Relaxed structures: Hf2Zr2NbS10

In Hf2Zr2NbS10, one S atom in 30 (site 4 of 10) was replaced by P, Se or I. All runs used one cell of 45 atoms, in which the atoms and the lattice relaxed.

P substituting for S (site 4 of 10) in Hf2Zr2NbS10 (P3m1), 1 in 30, relaxed in r2SCAN+D3(BJ):
{"group": "P31m", "cell": {"a": 6.23, "c": 29.088}, "sites": [["Hf", "3c", 0, 0.3333, 0.1977], ["Hf", "3c", 0, 0.3334, 0.602], ["Nb", "3c", 0, 0.3337, 0.9984], ["P", "1a", 0, 0, 0.7499], ["S", "1a", 0, 0, 0.1476], ["S", "1a", 0, 0, 0.3491], ["S", "1a", 0, 0, 0.552], ["S", "1a", 0, 0, 0.9495], ["S", "2b", "1/3", "2/3", 0.1476], ["S", "2b", "1/3", "2/3", 0.3491], ["S", "2b", "1/3", "2/3", 0.552], ["S", "2b", "1/3", "2/3", 0.7516], ["S", "2b", "1/3", "2/3", 0.9495], ["S", "3c", 0, 0.6659, 0.8537], ["S", "3c", 0, 0.6667, 0.4505], ["S", "3c", 0, 0.6667, 0.2474], ["S", "3c", 0, 0.6667, 0.0475], ["S", "3c", 0, 0.6673, 0.6517], ["Zr", "3c", 0, 0.3297, 0.802], ["Zr", "3c", 0, "1/3", 0.4]]}

P substituting for S (site 4 of 10) in Hf2Zr2NbS10 (P3m1), 1 in 30, relaxed in rVV10:
{"group": "P31m", "cell": {"a": 6.295, "c": 29.1}, "sites": [["Hf", "3c", 0, 0.3333, 0.1979], ["Hf", "3c", 0, 0.3334, 0.6017], ["Nb", "3c", 0, 0.3337, 0.9987], ["P", "1a", 0, 0, 0.7491], ["S", "1a", 0, 0, 0.1472], ["S", "1a", 0, 0, 0.3485], ["S", "1a", 0, 0, 0.551], ["S", "1a", 0, 0, 0.949], ["S", "2b", "1/3", "2/3", 0.1472], ["S", "2b", "1/3", "2/3", 0.3485], ["S", "2b", "1/3", "2/3", 0.5511], ["S", "2b", "1/3", "2/3", 0.7508], ["S", "2b", "1/3", "2/3", 0.949], ["S", "3c", 0, 0.6657, 0.8541], ["S", "3c", 0, 0.6667, 0.451], ["S", "3c", 0, "2/3", 0.2483], ["S", "3c", 0, 0.6667, 0.0486], ["S", "3c", 0, 0.6674, 0.6521], ["Zr", "3c", 0, 0.3294, 0.8018], ["Zr", "3c", 0, "1/3", 0.3999]]}

Se substituting for S (site 4 of 10) in Hf2Zr2NbS10 (P3m1), 1 in 30, relaxed in r2SCAN+D3(BJ):
{"group": "P31m", "cell": {"a": 6.238, "c": 29.354}, "sites": [["Hf", "3c", 0, 0.3333, 0.5993], ["Hf", "3c", 0, "1/3", 0.1983], ["Nb", "3c", 0, 0.333, 0.0009], ["S", "1a", 0, 0, 0.1489], ["S", "1a", 0, 0, 0.3486], ["S", "1a", 0, 0, 0.55], ["S", "1a", 0, 0, 0.9523], ["S", "2b", "1/3", "2/3", 0.1489], ["S", "2b", "1/3", "2/3", 0.3486], ["S", "2b", "1/3", "2/3", 0.55], ["S", "2b", "1/3", "2/3", 0.7532], ["S", "2b", "1/3", "2/3", 0.9523], ["S", "3c", 0, 0.6663, 0.6486], ["S", "3c", 0, 0.6666, 0.0494], ["S", "3c", 0, "2/3", 0.2476], ["S", "3c", 0, "2/3", 0.4489], ["S", "3c", 0, 0.6689, 0.8536], ["Se", "1a", 0, 0, 0.7473], ["Zr", "3c", 0, "1/3", 0.3988], ["Zr", "3c", 0, 0.3361, 0.8036]]}

Se substituting for S (site 4 of 10) in Hf2Zr2NbS10 (P3m1), 1 in 30, relaxed in rVV10:
{"group": "P31m", "cell": {"a": 6.302, "c": 29.327}, "sites": [["Hf", "3c", 0, 0.3333, 0.5993], ["Hf", "3c", 0, "1/3", 0.1985], ["Nb", "3c", 0, 0.3332, 0.0009], ["S", "1a", 0, 0, 0.1484], ["S", "1a", 0, 0, 0.3481], ["S", "1a", 0, 0, 0.5492], ["S", "1a", 0, 0, 0.9515], ["S", "2b", "1/3", "2/3", 0.1484], ["S", "2b", "1/3", "2/3", 0.3481], ["S", "2b", "1/3", "2/3", 0.5492], ["S", "2b", "1/3", "2/3", 0.7524], ["S", "2b", "1/3", "2/3", 0.9515], ["S", "3c", 0, 0.6662, 0.6494], ["S", "3c", 0, 0.6666, 0.0502], ["S", "3c", 0, "2/3", 0.2485], ["S", "3c", 0, "2/3", 0.4496], ["S", "3c", 0, 0.669, 0.854], ["Se", "1a", 0, 0, 0.7461], ["Zr", "3c", 0, "1/3", 0.3988], ["Zr", "3c", 0, 0.3362, 0.8035]]}

I substituting for S (site 4 of 10) in Hf2Zr2NbS10 (P3m1), 1 in 30, relaxed in r2SCAN+D3(BJ):
{"group": "P31m", "cell": {"a": 6.243, "c": 29.724}, "sites": [["Hf", "3c", 0, 0.3332, 0.5944], ["Hf", "3c", 0, 0.3333, 0.1982], ["I", "1a", 0, 0, 0.7424], ["Nb", "3c", 0, 0.352, 0.0035], ["S", "1a", 0, 0, 0.1496], ["S", "1a", 0, 0, 0.3469], ["S", "1a", 0, 0, 0.5459], ["S", "1a", 0, 0, 0.9583], ["S", "2b", "1/3", "2/3", 0.1496], ["S", "2b", "1/3", "2/3", 0.3469], ["S", "2b", "1/3", "2/3", 0.5459], ["S", "2b", "1/3", "2/3", 0.7587], ["S", "2b", "1/3", "2/3", 0.9544], ["S", "3c", 0, 0.6655, 0.6434], ["S", "3c", 0, 0.6667, 0.4459], ["S", "3c", 0, 0.6667, 0.2469], ["S", "3c", 0, 0.6705, 0.0511], ["S", "3c", 0, 0.6765, 0.8586], ["Zr", "3c", 0, 0.3333, 0.3963], ["Zr", "3c", 0, 0.3521, 0.8102]]}

I substituting for S (site 4 of 10) in Hf2Zr2NbS10 (P3m1), 1 in 30, relaxed in rVV10:
{"group": "P31m", "cell": {"a": 6.302, "c": 29.7}, "sites": [["Hf", "3c", 0, 0.3332, 0.5943], ["Hf", "3c", 0, 0.3333, 0.1987], ["I", "1a", 0, 0, 0.741], ["Nb", "3c", 0, 0.3365, 0.0036], ["S", "1a", 0, 0, 0.1492], ["S", "1a", 0, 0, 0.3464], ["S", "1a", 0, 0, 0.5451], ["S", "1a", 0, 0, 0.9553], ["S", "2b", "1/3", "2/3", 0.1492], ["S", "2b", "1/3", "2/3", 0.3464], ["S", "2b", "1/3", "2/3", 0.5451], ["S", "2b", "1/3", "2/3", 0.7574], ["S", "2b", "1/3", "2/3", 0.9545], ["S", "3c", 0, 0.6652, 0.6441], ["S", "3c", 0, 0.6667, 0.2481], ["S", "3c", 0, 0.6667, 0.4468], ["S", "3c", 0, 0.6673, 0.0523], ["S", "3c", 0, 0.6767, 0.8587], ["Zr", "3c", 0, 0.3333, 0.3965], ["Zr", "3c", 0, 0.3529, 0.8096]]}
